Relaxed structures: CdMnTe2

In CdMnTe2, every Te atom was replaced by S or Se. Each began in the structure of CdMnTe2, and the atoms and the lattice relaxed within its symmetry.

CdMnSe2 (P-3m1), spin-polarized, not the ground state, relaxed in PBE (VASP):
{"group": "P-3m1", "cell": {"a": 3.96, "c": 6.514}, "sites": [["Cd", "1b", 0, 0, 0.5], ["Mn", "1a", 0, 0, 0], ["Se", "2d", "1/3", "2/3", 0.2326]]}
